Relaxed structures: NiWO4

Films of NiWO4 with (001) faces were cut to different thicknesses. Each has the bulk's composition, and bare surfaces. The in-plane lattice was held at the bulk's, and all atoms relaxed.

The (001) surface of NiWO4 (P2/c), 4.9 Å film, spin-polarized, relaxed in PBEsol (VASP):
12
Lattice="4.5323 0 0 0 5.6252 0 0 0 17.1909" pbc="T T F"
O 1.079 2.362 6.488
O 0.863 5.192 6.551
W 0.329 1.055 7.429
Ni 1.966 3.745 7.421
O 3.275 1.957 7.914
O 3.398 4.825 8.167
O 1.129 0.801 9.024
O 1.253 3.668 9.277
Ni 2.562 1.88 9.77
W 4.199 4.57 9.762
O 3.665 0.433 10.64
O 3.449 3.263 10.703

The (001) surface of NiWO4 (P2/c), 7.4 Å film, spin-polarized, relaxed in PBEsol (VASP):
18
Lattice="4.5323 0 0 0 5.6252 0 0 0 19.6445" pbc="T T F"
O 0.936 5.132 6.548
O 1.077 2.247 6.564
W 0.225 0.94 7.416
Ni 2.117 3.669 7.356
O 3.257 2.009 7.916
O 3.509 4.939 8.259
O 1.053 0.676 9.038
O 1.181 3.444 9.052
Ni 2.263 1.988 9.822
W 4.529 4.594 9.822
O 3.473 0.676 10.607
O 3.345 3.444 10.593
O 1.017 4.939 11.386
O 1.268 2.009 11.728
W 4.301 0.94 12.228
Ni 2.409 3.669 12.288
O 3.449 2.247 13.08
O 3.59 5.132 13.097

The (001) surface of NiWO4 (P2/c), 9.8 Å film, spin-polarized, relaxed in PBEsol (VASP):
24
Lattice="4.5323 0 0 0 5.6252 0 0 0 22.0981" pbc="T T F"
O 1.078 2.301 6.543
O 0.872 5.175 6.526
W 0.234 1.001 7.412
Ni 2.066 3.73 7.366
O 3.256 2.05 7.922
O 3.459 4.981 8.257
O 1.066 0.715 9.009
O 1.152 3.534 9.07
Ni 2.328 1.992 9.762
W 4.409 4.641 9.823
O 3.315 3.455 10.617
O 3.539 0.631 10.669
O 0.985 4.994 11.43
O 1.208 2.17 11.481
W 0.115 0.985 12.275
Ni 2.196 3.633 12.336
O 3.371 2.091 13.028
O 3.457 4.91 13.089
O 1.064 0.644 13.841
O 1.268 3.575 14.177
Ni 2.457 1.895 14.733
W 4.29 4.624 14.687
O 3.651 0.45 15.572
O 3.445 3.325 15.555
